Relaxed structures from a DFT study of Cr on Ba's site in BaTiO3 (P4mm)

They can include metastable forms and reference structures, such as a clean host or a free molecule. Learned potentials proposed many of the starting structures, and made any amorphous part.

A periodic cell (26 Ba, 78 O and 26 Ti atoms), relaxed in r2SCAN:
130
Lattice="11.9159 3.972 0 0 11.9159 -4.1134 3.972 0 12.3402" pbc="T T T"
Ti 1.983 9.928 -2.157
Ti 5.955 9.928 -2.155
Ti 9.926 9.927 -2.156
Ti 9.925 13.902 -2.155
O 1.987 7.944 -2.005
O 5.96 7.945 -2.004
O 3.975 9.931 -2.003
O 7.946 9.931 -2.003
O 11.919 9.931 -2.004
O 1.988 11.916 -2.004
O 5.959 11.916 -2.004
O 9.931 11.917 -2.004
O 7.946 13.903 -2.003
O 11.918 13.904 -2.004
Ba 3.973 3.973 -0.027
Ba 7.942 3.972 -0.027
Ba 3.972 7.944 -0.028
Ba 7.944 7.944 -0.027
Ba 11.916 7.944 -0.028
Ba 3.972 11.916 -0.028
Ba 7.944 11.916 -0.027
Ba 11.916 11.916 -0.027
O 1.988 1.986 0.116
O 5.958 1.985 0.116
O 1.987 5.957 0.115
O 5.958 5.959 0.115
O 9.929 5.958 0.116
O 1.987 9.931 0.115
O 5.958 9.93 0.117
O 9.93 9.929 0.116
O 9.93 13.902 0.116
Ti 1.984 1.984 1.957
Ti 5.954 1.982 1.957
Ti 1.983 5.955 1.956
Ti 5.954 5.958 1.958
Ti 9.925 5.956 1.958
Ti 1.983 9.929 1.957
Ti 5.953 9.928 1.959
Ti 9.927 9.928 1.957
Ti 9.927 13.9 1.957
O 3.975 1.986 2.11
O 1.988 3.972 2.109
O 5.959 3.972 2.109
O 9.93 3.973 2.109
O 3.974 5.959 2.11
O 7.946 5.96 2.11
O 11.919 5.958 2.109
O 1.987 7.944 2.108
O 5.958 7.945 2.11
O 9.931 7.944 2.109
O 3.974 9.932 2.11
O 7.946 9.931 2.11
O 11.919 9.93 2.109
O 5.959 11.916 2.11
O 9.931 11.917 2.109
O 11.918 13.904 2.109
Ba 3.973 3.973 4.086
Ba 7.942 3.973 4.087
Ba 11.916 3.972 4.086
Ba 3.97 7.944 4.086
Ba 7.945 7.945 4.086
Ba 11.915 7.944 4.085
Ba 3.972 11.916 4.086
Ba 7.944 11.915 4.086
Ba 11.917 11.917 4.085
O 1.987 1.986 4.23
O 5.958 1.985 4.23
O 5.957 5.959 4.23
O 9.93 5.958 4.228
O 5.957 9.93 4.229
O 9.931 9.93 4.229
O 13.902 9.929 4.229
O 9.93 13.901 4.229
O 13.902 13.903 4.229
Ti 5.953 1.983 6.071
Ti 5.953 5.958 6.072
Ti 9.927 5.956 6.07
Ti 13.899 5.957 6.071
Ti 5.953 9.928 6.071
Ti 9.928 9.928 6.07
Ti 13.898 9.926 6.07
Ti 9.927 13.899 6.07
Ti 13.898 13.902 6.071
O 3.974 1.987 6.224
O 7.946 1.987 6.222
O 5.959 3.973 6.223
O 9.931 3.973 6.222
O 13.903 3.973 6.222
O 3.974 5.959 6.224
O 7.946 5.96 6.223
O 11.919 5.959 6.223
O 5.958 7.945 6.223
O 9.932 7.944 6.223
O 13.903 7.944 6.222
O 3.974 9.932 6.223
O 7.947 9.93 6.223
O 11.919 9.93 6.223
O 5.959 11.916 6.222
O 9.932 11.916 6.222
O 13.903 11.916 6.222
O 11.918 13.903 6.223
Ba 3.972 3.973 8.2
Ba 7.944 3.973 8.199
Ba 11.916 3.972 8.199
Ba 3.971 7.944 8.2
Ba 7.944 7.944 8.199
Ba 11.916 7.944 8.199
Ba 3.973 11.917 8.199
Ba 7.944 11.915 8.199
Ba 11.917 11.916 8.199
O 5.958 1.985 8.343
O 5.958 5.958 8.342
O 9.931 5.958 8.341
O 13.902 5.958 8.344
O 5.958 9.93 8.341
O 9.931 9.93 8.344
O 13.902 9.928 8.343
O 13.901 13.903 8.343
Ti 5.955 1.984 10.184
Ti 5.955 5.956 10.183
Ti 9.927 5.957 10.183
Ti 13.897 5.956 10.186
O 3.974 1.987 10.337
O 7.947 1.987 10.335
O 5.959 3.973 10.336
O 9.931 3.972 10.335
O 13.902 3.973 10.337
O 7.947 5.96 10.336
O 11.918 5.96 10.337
O 13.903 7.944 10.337

A periodic cell (25 Ba, 1 Cr, 78 O and 26 Ti atoms, charge +2, atomic moments summing to 1.8 μB), relaxed in r2SCAN:
130
Lattice="11.9159 3.972 0 0 11.9159 -4.1134 3.972 0 12.3402" pbc="T T T"
Ti 5.919 9.929 -2.157
Ti 1.907 10.009 -2.202
Ti 9.906 10.004 -2.161
Ti 9.951 13.976 -2.211
O 0.015 5.944 -2.007
O 1.987 7.915 -2.018
O 5.974 7.909 -2.006
O 3.997 9.915 -2.016
O 7.98 9.899 -2.01
O 2.008 11.912 -1.99
O 5.978 11.903 -2.014
O 9.946 11.891 -2.02
O 7.962 13.902 -2.02
O 11.919 13.875 -1.991
Ba 3.979 11.911 -0.054
Ba 3.982 3.981 0.004
Ba 7.946 3.974 0.003
Ba 3.962 7.945 -0.035
Ba 7.941 7.949 -0.019
Ba 11.911 7.935 -0.002
Ba 7.954 11.923 -0.042
Ba 11.909 11.912 -0.022
O 1.998 1.99 0.103
O 5.964 1.982 0.103
O 1.988 5.954 0.098
O 5.963 5.96 0.105
O 9.924 5.964 0.101
O 1.978 9.93 0.101
O 5.969 9.922 0.099
O 9.933 9.927 0.103
O 9.935 13.909 0.12
Ti 1.935 1.948 1.91
Ti 5.95 1.985 1.946
Ti 1.996 5.928 1.939
Ti 9.976 5.916 1.906
Ti 5.983 5.955 1.946
Ti 1.974 9.899 1.923
Ti 5.967 9.91 1.93
Ti 9.937 9.902 1.943
Ti 9.933 13.886 1.944
O 3.987 1.977 2.091
O 1.984 3.981 2.092
O 5.963 3.978 2.097
O 9.914 3.975 2.119
O 3.969 5.968 2.103
O 7.939 5.959 2.098
O 11.918 5.982 2.119
O 1.985 7.964 2.103
O 5.963 7.959 2.107
O 9.935 7.957 2.098
O 3.976 9.933 2.081
O 7.941 9.933 2.107
O 11.917 9.935 2.1
O 5.966 11.93 2.086
O 9.926 11.932 2.108
O 11.92 13.913 2.112
Ba 3.972 11.913 3.919
Ba 3.975 7.931 4.049
Ba 11.917 11.902 4.05
Ba 3.966 3.953 4.054
Ba 7.951 3.972 4.073
Ba 11.904 3.975 4.071
Ba 7.971 7.925 4.063
Ba 11.916 7.942 4.075
Ba 7.962 11.91 4.052
O 1.978 1.989 4.224
O 5.968 1.992 4.213
O 5.954 5.964 4.234
O 9.934 5.964 4.243
O 9.931 9.941 4.244
O 13.906 9.936 4.241
O 5.928 9.966 4.269
O 9.931 13.901 4.251
O 13.936 13.94 4.279
Ti 5.968 1.959 6.041
Ti 13.893 5.926 6.045
Ti 5.965 5.894 6.069
Ti 9.932 5.947 6.07
Ti 6.053 9.839 6.095
Ti 9.997 9.929 6.082
Ti 13.941 9.861 6.078
Ti 13.822 13.808 6.099
Ti 9.933 13.896 6.079
O 3.975 2.003 6.199
O 7.936 2.003 6.225
O 5.957 3.988 6.22
O 9.928 3.994 6.23
O 13.896 3.989 6.199
O 3.968 5.962 6.227
O 7.925 5.987 6.224
O 11.918 5.981 6.229
O 5.897 7.989 6.227
O 9.916 7.98 6.229
O 13.899 7.963 6.225
O 7.905 10.004 6.226
O 11.919 9.961 6.22
O 9.954 11.94 6.233
O 13.963 11.964 6.228
O 11.95 13.959 6.226
O 3.971 10.192 6.384
O 5.695 11.908 6.395
Cr 3.976 11.911 7.05
Ba 3.97 3.973 8.183
Ba 7.949 3.98 8.179
Ba 11.9 3.974 8.172
Ba 7.947 7.94 8.209
Ba 3.97 7.963 8.222
Ba 11.9 7.954 8.195
Ba 7.939 11.908 8.234
Ba 11.907 11.904 8.231
O 5.955 5.95 8.345
O 5.961 9.924 8.333
O 9.932 9.924 8.339
O 13.911 9.925 8.334
O 13.896 13.898 8.323
O 5.929 1.947 8.392
O 13.937 5.918 8.385
O 9.929 5.951 8.355
Ti 6.044 2.072 10.217
Ti 5.906 6.036 10.186
Ti 9.857 5.95 10.192
Ti 13.809 6.042 10.211
O 7.918 1.921 10.342
O 5.903 3.909 10.343
O 9.909 3.944 10.348
O 7.949 5.926 10.333
O 11.959 5.882 10.337
O 13.969 7.886 10.336
O 3.98 1.714 10.503
O 14.172 3.969 10.511

A periodic cell (25 Ba, 1 Cr, 78 O and 26 Ti atoms, atomic moments summing to 3.4 μB), relaxed in r2SCAN:
130
Lattice="11.9159 3.972 0 0 11.9159 -4.1134 3.972 0 12.3402" pbc="T T T"
Ti 5.923 9.934 -2.154
Ti 1.917 9.999 -2.203
Ti 9.915 9.985 -2.156
Ti 9.966 13.968 -2.212
O 1.987 7.928 -2.004
O 5.969 7.933 -1.999
O 3.989 9.928 -2.005
O 7.964 9.919 -2.006
O 11.926 9.919 -2
O 2.015 11.917 -1.979
O 5.974 11.912 -2.003
O 9.944 11.902 -2.009
O 7.953 13.905 -2.011
O 11.917 13.875 -1.98
Ba 3.983 3.977 -0.012
Ba 7.972 3.976 -0.021
Ba 11.921 7.922 -0.023
Ba 3.966 7.952 -0.03
Ba 7.95 7.95 -0.023
Ba 3.977 11.917 -0.042
Ba 7.96 11.928 -0.037
Ba 11.915 11.916 -0.019
O 2.018 2.011 0.111
O 5.965 1.985 0.104
O 1.99 5.959 0.108
O 5.965 5.963 0.109
O 9.913 5.985 0.111
O 1.981 9.933 0.117
O 5.971 9.932 0.107
O 9.937 9.934 0.112
O 9.94 13.911 0.131
Ti 1.946 1.938 1.907
Ti 5.959 1.983 1.948
Ti 2.001 5.924 1.949
Ti 5.993 5.949 1.95
Ti 9.991 5.909 1.906
Ti 1.98 9.906 1.942
Ti 5.975 9.914 1.942
Ti 9.947 9.903 1.951
Ti 9.938 13.889 1.956
O 3.988 1.982 2.104
O 1.99 3.987 2.105
O 5.961 3.978 2.105
O 9.913 3.978 2.131
O 3.976 5.968 2.107
O 7.943 5.96 2.106
O 11.924 5.988 2.131
O 1.99 7.958 2.111
O 5.969 7.953 2.109
O 9.94 7.959 2.109
O 3.985 9.933 2.092
O 7.949 9.935 2.111
O 11.922 9.941 2.111
O 5.972 11.924 2.095
O 9.932 11.928 2.116
O 11.925 13.91 2.12
Ba 3.977 11.913 3.94
Ba 3.972 3.958 4.066
Ba 7.954 3.97 4.08
Ba 11.915 3.973 4.075
Ba 3.979 7.938 4.072
Ba 7.97 7.927 4.074
Ba 11.921 7.94 4.083
Ba 7.957 11.912 4.079
Ba 11.924 11.907 4.077
O 1.983 1.988 4.238
O 5.97 1.992 4.226
O 5.964 5.958 4.237
O 5.955 9.944 4.248
O 9.94 9.932 4.243
O 13.91 9.93 4.242
O 9.937 13.901 4.243
O 9.942 5.956 4.25
O 13.925 13.917 4.257
Ti 5.973 1.981 6.059
Ti 5.965 5.931 6.074
Ti 9.936 5.947 6.077
Ti 13.895 5.946 6.061
Ti 6.011 9.886 6.088
Ti 9.965 9.925 6.082
Ti 13.922 9.899 6.078
Ti 9.934 13.897 6.08
Ti 13.876 13.859 6.095
O 3.982 2 6.211
O 7.945 2 6.23
O 5.964 3.981 6.227
O 9.94 3.982 6.239
O 13.902 3.98 6.213
O 3.979 5.96 6.227
O 7.945 5.968 6.229
O 11.927 5.969 6.237
O 5.948 7.96 6.221
O 9.934 7.957 6.233
O 13.907 7.954 6.232
O 7.938 9.949 6.221
O 11.925 9.941 6.227
O 9.943 11.921 6.232
O 13.924 11.931 6.226
O 11.934 13.914 6.221
O 3.982 10.008 6.316
O 5.883 11.911 6.32
Cr 3.982 11.91 6.96
Ba 3.975 3.975 8.205
Ba 7.949 3.976 8.201
Ba 11.922 3.972 8.201
Ba 7.95 7.942 8.21
Ba 11.914 7.949 8.21
Ba 3.975 7.975 8.201
Ba 7.923 11.915 8.206
Ba 11.911 11.911 8.217
O 5.96 5.957 8.346
O 5.985 9.906 8.343
O 9.933 9.929 8.341
O 13.91 9.93 8.339
O 13.882 13.879 8.332
O 5.95 1.968 8.364
O 13.926 5.939 8.368
O 9.936 5.955 8.354
Ti 5.996 2.036 10.207
Ti 5.929 6.016 10.19
Ti 9.9 5.957 10.196
Ti 13.863 6.006 10.211
O 7.941 1.965 10.335
O 5.95 3.944 10.337
O 9.931 3.963 10.345
O 7.952 5.946 10.338
O 11.937 5.933 10.336
O 13.929 7.918 10.337
O 3.982 1.896 10.435
O 13.992 3.967 10.441

A periodic cell (25 Ba, 1 Cr, 78 O and 26 Ti atoms, charge +1, atomic moments summing to 2.6 μB), relaxed in r2SCAN:
130
Lattice="11.9159 3.972 0 0 11.9159 -4.1134 3.972 0 12.3402" pbc="T T T"
Ti 1.914 10 -2.191
Ti 9.914 9.983 -2.154
Ti 9.96 13.968 -2.194
Ti 5.922 9.925 -2.148
O 0.021 5.933 -2.001
O 1.993 7.905 -2.007
O 5.968 7.914 -1.998
O 3.999 9.918 -2.005
O 7.984 9.891 -2.004
O 2.013 11.908 -1.974
O 5.983 11.899 -2
O 9.949 11.88 -2.008
O 7.961 13.899 -2.007
O 11.924 13.866 -1.975
Ba 3.981 3.966 -0.003
Ba 7.96 3.967 -0.003
Ba 3.965 7.941 -0.024
Ba 7.948 7.938 -0.019
Ba 11.92 7.905 -0.019
Ba 3.98 11.91 -0.036
Ba 7.96 11.916 -0.037
Ba 11.915 11.904 -0.016
O 2.002 1.994 0.118
O 5.966 1.977 0.111
O 1.991 5.943 0.107
O 5.963 5.952 0.115
O 9.926 5.969 0.118
O 1.981 9.925 0.117
O 5.974 9.918 0.108
O 9.941 9.915 0.107
O 9.939 13.906 0.13
Ti 1.94 1.937 1.919
Ti 1.998 5.919 1.949
Ti 9.983 5.906 1.918
Ti 1.978 9.896 1.944
Ti 5.975 9.906 1.944
Ti 9.945 9.891 1.947
Ti 5.954 1.978 1.954
Ti 5.984 5.945 1.956
Ti 9.937 13.881 1.956
O 3.988 1.972 2.105
O 1.988 3.982 2.106
O 5.96 3.973 2.111
O 9.916 3.971 2.138
O 3.968 5.968 2.114
O 7.939 5.954 2.108
O 11.921 5.983 2.137
O 1.985 7.962 2.116
O 5.965 7.952 2.115
O 9.937 7.955 2.109
O 3.98 9.93 2.098
O 7.947 9.932 2.11
O 11.918 9.933 2.107
O 5.969 11.927 2.093
O 9.931 11.931 2.114
O 11.92 13.914 2.121
Ba 3.975 11.912 3.941
Ba 3.969 3.956 4.071
Ba 7.949 3.97 4.088
Ba 11.913 3.972 4.085
Ba 3.976 7.943 4.078
Ba 7.966 7.929 4.075
Ba 11.921 7.943 4.087
Ba 7.965 11.908 4.066
Ba 11.923 11.904 4.073
O 1.981 1.992 4.24
O 5.97 1.991 4.226
O 5.952 5.966 4.243
O 9.937 9.937 4.244
O 9.933 13.901 4.247
O 9.934 5.962 4.251
O 13.907 9.939 4.25
O 5.952 9.964 4.254
O 13.915 13.94 4.267
Ti 5.971 1.965 6.058
Ti 5.964 5.916 6.079
Ti 9.934 5.948 6.079
Ti 13.895 5.932 6.064
Ti 6.055 9.886 6.087
Ti 9.986 9.925 6.083
Ti 13.937 9.883 6.088
Ti 9.933 13.893 6.079
Ti 13.826 13.86 6.097
O 3.979 2.003 6.216
O 7.941 2 6.23
O 5.959 3.991 6.23
O 9.929 3.993 6.24
O 13.899 3.988 6.213
O 3.97 5.965 6.238
O 7.929 5.989 6.232
O 11.92 5.976 6.237
O 5.906 7.997 6.231
O 9.929 7.97 6.237
O 13.902 7.967 6.236
O 7.928 9.963 6.224
O 11.92 9.958 6.233
O 9.942 11.928 6.236
O 13.956 11.974 6.234
O 11.93 13.926 6.227
O 3.973 10.181 6.32
O 5.862 11.902 6.401
Cr 3.98 11.907 7.025
Ba 3.972 3.961 8.206
Ba 7.945 3.976 8.193
Ba 11.904 3.974 8.189
Ba 7.944 7.941 8.214
Ba 11.911 7.946 8.209
Ba 3.972 7.976 8.211
Ba 7.932 11.906 8.226
Ba 11.914 11.907 8.23
O 5.956 5.948 8.347
O 5.967 9.907 8.349
O 9.938 9.921 8.347
O 13.916 9.922 8.339
O 13.897 13.88 8.345
O 5.952 1.943 8.369
O 13.919 5.916 8.371
O 9.928 5.952 8.355
Ti 6.04 2.019 10.203
Ti 9.87 5.949 10.195
Ti 5.915 6.015 10.191
Ti 13.813 5.992 10.208
O 7.938 1.946 10.338
O 5.913 3.888 10.339
O 9.925 3.949 10.346
O 7.953 5.92 10.339
O 11.94 5.913 10.337
O 13.968 7.868 10.338
O 3.984 1.714 10.434
O 14.009 3.962 10.52

A periodic cell (25 Ba, 1 Cr, 78 O and 26 Ti atoms, charge +3, atomic moments summing to 0.9 μB), relaxed in r2SCAN:
130
Lattice="11.9159 3.972 0 0 11.9159 -4.1134 3.972 0 12.3402" pbc="T T T"
Ti 1.918 10.035 -2.194
Ti 9.895 10.018 -2.163
Ti 10.002 13.995 -2.214
Ti 5.905 9.935 -2.142
O 1.974 7.899 -2.002
O 5.961 7.907 -2.002
O 3.975 9.917 -1.987
O 7.959 9.902 -2.013
O 11.919 9.902 -2.003
O 2.002 11.933 -1.961
O 5.935 11.908 -2.004
O 9.924 11.888 -2.013
O 11.901 13.846 -1.967
O 7.897 13.9 -2.018
Ba 3.994 3.985 0.005
Ba 7.97 3.976 -0.017
Ba 3.956 7.944 -0.028
Ba 7.924 7.948 -0.026
Ba 11.889 7.93 -0.002
Ba 3.987 11.882 -0.004
Ba 7.952 11.913 -0.045
Ba 11.89 11.905 -0.017
O 5.943 1.985 0.103
O 1.975 5.94 0.101
O 5.95 5.941 0.103
O 9.883 6.015 0.087
O 1.959 9.931 0.122
O 5.96 9.919 0.102
O 9.933 9.9 0.099
O 9.92 13.907 0.123
O 11.95 4.031 0.313
Ti 1.991 5.928 1.939
Ti 5.996 5.941 1.948
Ti 9.995 5.919 1.892
Ti 1.96 9.873 1.939
Ti 5.972 9.889 1.934
Ti 9.934 9.887 1.941
Ti 9.917 13.874 1.944
O 3.841 1.982 2.005
Ti 6.013 1.988 1.951
O 1.954 3.921 2.03
O 5.926 3.968 2.103
O 9.871 3.974 2.141
O 3.936 5.952 2.105
O 7.918 5.953 2.096
O 11.922 6.006 2.129
O 1.966 7.948 2.103
O 5.947 7.948 2.104
O 9.918 7.949 2.108
O 3.962 9.926 2.087
O 7.932 9.926 2.102
O 11.904 9.922 2.106
O 5.957 11.93 2.074
O 9.914 11.927 2.105
O 11.906 13.912 2.126
Ti 1.962 1.976 2.384
Ba 3.971 11.87 3.905
Ba 7.975 11.883 4.046
Ba 3.987 3.988 4.098
Ba 7.943 3.977 4.08
Ba 11.869 3.955 4.117
Ba 3.97 7.923 4.061
Ba 7.959 7.922 4.068
Ba 11.873 7.968 4.126
Ba 11.901 11.897 4.069
O 1.979 2.011 4.191
O 5.921 1.992 4.188
O 5.949 5.971 4.236
O 9.918 9.941 4.247
O 13.891 9.916 4.239
O 9.932 5.965 4.26
O 5.934 9.965 4.264
O 9.891 13.895 4.266
O 13.921 13.934 4.261
Ti 5.966 1.956 6.026
Ti 5.954 5.904 6.072
Ti 9.908 5.951 6.083
Ti 6.039 9.848 6.094
Ti 9.964 9.934 6.089
Ti 13.917 9.875 6.079
Ti 13.834 13.827 6.09
Ti 9.927 13.892 6.097
O 3.95 2.008 6.203
O 7.92 2.003 6.202
O 5.946 4 6.205
O 9.923 3.993 6.24
O 13.883 4.014 6.205
O 3.963 5.973 6.226
O 7.928 5.99 6.233
O 11.936 5.984 6.238
O 5.906 7.999 6.228
O 9.912 7.981 6.24
O 13.892 7.97 6.234
O 7.904 10 6.227
O 11.905 9.966 6.23
O 9.929 11.94 6.245
O 13.949 11.972 6.214
O 11.935 13.952 6.213
Ti 13.881 5.921 6.27
O 3.982 10.174 6.348
O 5.762 11.966 6.379
Cr 3.983 11.936 6.997
O 5.942 1.978 8.243
Ba 3.956 4.017 8.191
Ba 7.957 3.999 8.174
Ba 11.871 3.954 8.2
Ba 7.935 7.943 8.222
Ba 3.967 7.993 8.207
Ba 11.873 7.971 8.22
Ba 11.897 11.908 8.222
O 13.929 5.931 8.289
O 9.899 9.937 8.35
O 13.902 9.937 8.332
Ba 7.931 11.9 8.252
O 13.844 13.864 8.337
O 5.946 5.934 8.36
O 9.927 5.951 8.356
O 6.006 9.896 8.36
Ti 6.011 2.034 10.019
Ti 5.89 6.045 10.203
Ti 9.833 5.953 10.196
Ti 13.808 6.038 10.221
O 9.903 3.943 10.349
O 7.943 5.916 10.335
O 11.977 5.886 10.309
O 13.954 7.869 10.305
O 7.853 1.912 10.383
O 5.893 3.833 10.406
O 14.14 3.991 10.449
O 4.017 1.784 10.458

A periodic cell (11 Ba, 1 Cr, 36 O and 12 Ti atoms, charge +4), relaxed in r2SCAN:
60
Lattice="-3.972 -7.944 -4.1134 3.972 -7.944 4.1134 -7.944 3.972 4.1134" pbc="T T T"
Cr -3.963 -7.978 -2.828
O -2.277 -8.011 -2.27
O -4.011 -6.277 -2.25
Ti -6.09 -5.909 -1.979
O -2.039 -4.001 -2.037
O -2.01 -9.951 -0.151
O -2.046 -6.033 -0.173
O -5.932 -6.019 -0.075
Ba -0.021 -11.996 -0.001
Ba -0.035 -7.956 -0.015
Ba -7.996 -4.005 0.019
Ba -3.993 -4.022 0.029
Ba -3.965 -11.96 0.071
Ba -3.95 -8.01 0.252
O -0.071 -1.792 1.839
O -1.92 -3.909 1.948
O -1.762 -0.083 1.874
O -1.917 -12.01 2.031
O -1.958 -7.98 2.043
O -5.978 -7.901 2.04
Ti -5.894 -6.014 1.98
O -4.002 -5.954 2.028
O -0.017 -5.989 1.991
O -7.996 -5.943 2.006
O -5.955 -3.977 1.995
O 1.938 -4.001 2.017
O -7.994 -2.05 2.015
O -3.88 -1.959 1.963
O -5.981 -0.035 1.987
O -3.929 1.909 2.044
O -3.91 -9.991 2.06
O 0.086 -9.978 2.114
Ti -9.833 -6.13 2.132
Ti -5.956 -2.025 2.139
Ti -9.846 -1.884 2.117
Ti -2.016 -9.948 2.206
Ti 2.032 -6.097 2.238
Ti -1.899 -6.011 2.168
Ti -6.064 -10.086 2.256
Ti -2.052 -2.087 2.326
O -1.968 -9.98 4.025
O -1.979 -5.956 3.972
O 1.916 -5.965 4.031
O -5.947 -2.023 3.955
O -5.937 1.876 4.022
O -5.93 -9.9 4.053
Ba -3.936 -7.974 4.099
Ba -0.011 -7.952 4.136
O -5.995 -5.981 4.06
O -1.978 -2.018 4.093
Ba -7.906 -0.049 4.135
Ba -3.998 -0.048 4.145
Ba -3.98 -4.022 4.151
Ti -5.993 -5.935 5.862
O -4.041 -6.055 6.144
O -6.011 -4.029 6.097
O -1.951 -4.013 6.122
O -3.988 -1.972 6.117
Ti -2.138 -5.991 6.351
O -4.002 -4.022 7.964

A periodic cell (25 Ba, 1 Cr, 78 O and 26 Ti atoms, charge +1, atomic moments summing to 2.7 μB), relaxed in r2SCAN:
130
Lattice="11.9159 3.972 0 0 11.9159 -4.1134 3.972 0 12.3402" pbc="T T T"
O 5.967 13.888 -4.02
Ti 5.923 9.923 -2.174
Ti 9.908 9.929 -2.163
O 1.985 7.972 -2.067
O 3.967 9.93 -2.09
Ti 1.867 9.982 -2.144
O 9.985 11.933 -2.07
O 8.06 13.903 -2.11
Ti 9.989 13.951 -2.149
O 0.031 5.933 -2.014
O 5.993 7.932 -2.011
O 7.978 9.938 -2.016
O 2.014 11.935 -1.951
O 5.986 11.911 -2.018
O 11.942 13.9 -1.828
Ba 7.967 11.915 -0.061
Ba 3.971 3.969 -0.022
Ba 8.007 3.955 -0.023
Ba 3.97 7.937 -0.05
Ba 7.95 7.931 -0.041
Ba 11.913 7.94 -0.017
Ba 3.98 11.906 -0.04
Ba 11.921 11.89 -0.016
O 1.991 1.997 0.111
O 5.98 5.942 0.099
O 1.994 5.966 0.104
O 9.945 5.966 0.109
O 2.013 9.927 0.109
O 5.953 9.924 0.089
O 9.939 9.937 0.096
O 9.927 13.906 0.107
Ti 1.905 1.937 1.919
Ti 5.914 1.974 1.932
Ti 2.003 5.922 1.948
Ti 5.999 5.938 1.935
Ti 9.981 5.898 1.912
Ti 1.993 9.893 1.949
Ti 5.969 9.903 1.929
Ti 9.935 9.891 1.939
Ti 9.941 13.878 1.947
O 4.019 1.981 2.086
O 1.993 3.982 2.101
O 5.992 3.96 2.094
O 3.981 5.952 2.099
O 7.953 5.958 2.096
O 11.928 5.994 2.139
O 5.967 7.943 2.097
O 1.999 7.957 2.112
O 9.944 7.968 2.099
O 3.991 9.929 2.105
O 7.95 9.93 2.085
O 11.921 9.941 2.113
O 5.977 11.922 2.086
O 9.927 11.935 2.108
O 11.923 13.903 2.098
O 9.945 3.998 2.163
Ba 3.981 11.904 4.048
Ba 3.98 3.95 4.061
Ba 7.961 3.962 4.074
Ba 11.919 3.991 4.119
Ba 3.987 7.909 4.059
Ba 7.985 7.914 4.059
Ba 11.921 7.938 4.093
Ba 7.964 11.914 4.055
Ba 11.903 11.898 4.068
O 1.996 1.993 4.243
O 5.993 1.982 4.206
O 5.972 5.952 4.231
O 5.987 9.938 4.213
O 13.91 9.926 4.24
O 13.899 13.911 4.217
O 9.942 5.966 4.259
O 9.915 9.931 4.254
O 9.941 13.891 4.261
Ti 5.974 1.939 6.043
Ti 6.044 9.838 6.032
Ti 13.835 13.81 6.039
Ti 5.991 5.892 6.064
Ti 9.935 5.942 6.087
Ti 13.908 5.917 6.069
Ti 10.003 9.919 6.096
Ti 13.947 9.869 6.076
Ti 9.84 13.872 6.104
O 3.993 1.988 6.211
O 7.944 1.997 6.224
O 5.961 3.978 6.221
O 9.941 3.977 6.237
O 13.907 3.981 6.217
O 7.944 5.949 6.23
O 3.975 5.965 6.213
O 11.928 5.972 6.243
O 5.989 7.959 6.235
O 9.903 7.96 6.245
O 13.916 7.955 6.236
O 3.986 9.838 6.202
O 11.909 9.918 6.222
O 9.968 11.919 6.242
O 13.892 11.924 6.241
O 7.89 10.002 6.268
O 12 13.961 6.269
O 5.578 11.87 6.397
Cr 3.979 11.203 7.448
Ba 7.935 3.943 8.21
Ba 3.979 3.952 8.192
Ba 11.896 3.962 8.193
Ba 3.98 7.871 8.211
Ba 7.954 7.922 8.221
Ba 11.926 7.915 8.221
Ba 7.876 11.902 8.214
Ba 11.918 11.901 8.22
O 5.976 5.936 8.342
O 9.947 9.928 8.328
O 13.909 9.907 8.332
O 5.587 10.12 8.322
O 14.301 14.096 8.322
O 5.959 1.93 8.402
O 9.932 5.946 8.356
O 13.927 5.902 8.385
Ti 5.85 2.003 10.241
Ti 9.918 5.923 10.201
Ti 5.941 5.959 10.183
Ti 13.938 5.965 10.228
O 7.945 1.9 10.35
O 3.985 2.121 10.324
O 5.998 3.961 10.345
O 9.914 3.952 10.347
O 11.978 5.861 10.342
O 7.967 5.964 10.337
O 13.896 7.931 10.335
O 14.306 3.93 10.505

A periodic cell (11 Ba, 1 Cr, 36 O and 12 Ti atoms, charge +1, atomic moments summing to 2.7 μB), relaxed in r2SCAN:
60
Lattice="-3.972 -7.944 -4.1134 3.972 -7.944 4.1134 -7.944 3.972 4.1134" pbc="T T T"
Ti -5.927 -5.967 -2.282
O -7.831 -5.979 -2.063
O -3.891 -5.899 -2.043
O -5.87 -9.862 -0.111
Ba -3.966 -7.948 -0.107
Ba -7.888 -3.98 -0.064
O -1.942 -13.72 0.031
O -2.021 -9.91 0.043
O -9.721 -5.934 0.044
Ba -3.972 -3.978 -0.047
O -2.014 -2.043 0.027
Cr -0.714 -0.73 0.005
O -5.906 -6.001 0.053
O -1.959 -5.962 0.088
O -5.926 -1.965 0.107
O 0.039 -1.812 1.658
O -1.774 0.007 1.655
Ti -9.927 -5.934 1.842
Ti -2.043 -9.949 1.894
Ti -5.951 -5.997 1.9
Ti -2.025 -6.017 1.92
Ti -9.99 -2.067 1.886
Ti -6.007 -2.04 1.94
Ti 1.921 -10.01 1.996
O -7.843 -9.853 2.036
O 0.055 -9.878 2.048
O -1.926 -11.868 2.072
O -5.86 -11.836 2.051
O -3.913 -9.891 2.071
O -9.93 -7.882 2.053
O -5.886 -7.886 2.096
O -1.958 -7.914 2.078
O 0.063 -5.998 2.136
Ti 1.975 -5.965 2.053
O -7.867 -5.929 2.088
O -3.907 -5.927 2.078
O -1.921 -3.953 2.102
O -9.854 -3.935 2.081
O -5.891 -3.942 2.076
Ti -2.062 -2.08 2.133
O -7.893 -1.99 2.063
O -3.919 -1.945 2.102
O -9.855 0.023 2.055
Ti -6.013 -9.996 2.155
O -5.962 0.042 2.157
O 2.213 -7.923 2.522
Ba -7.923 -7.9 4.041
O -5.917 -9.91 4.119
Ba -3.952 -7.94 4.071
Ba -0.06 -7.938 4.1
Ba -7.931 -3.986 4.054
Ba -0.021 -3.985 4.095
Ba -7.925 -0.082 4.098
Ba -3.957 -0.025 4.105
Ba -3.964 -3.982 4.179
O -2.057 -5.955 4.335
O -5.85 -5.875 4.289
O -5.932 -2.083 4.312
Ti -2.003 -5.981 6.187
O -3.916 -5.764 6.632
